Relaxed structures: ZnS

Films of ZnS with (11-20) faces were cut to different thicknesses. Each has the bulk's composition, and bare surfaces. The in-plane lattice was held at the bulk's, and all atoms relaxed.

ZnS (P63mc), relaxed in PBE (Quantum ESPRESSO):
{"group": "P6_3mc", "cell": {"a": 3.851, "c": 6.315}, "sites": [["S", "2b", "1/3", "2/3", 0.3747], ["Zn", "2b", "1/3", "2/3", 0.0003]]}
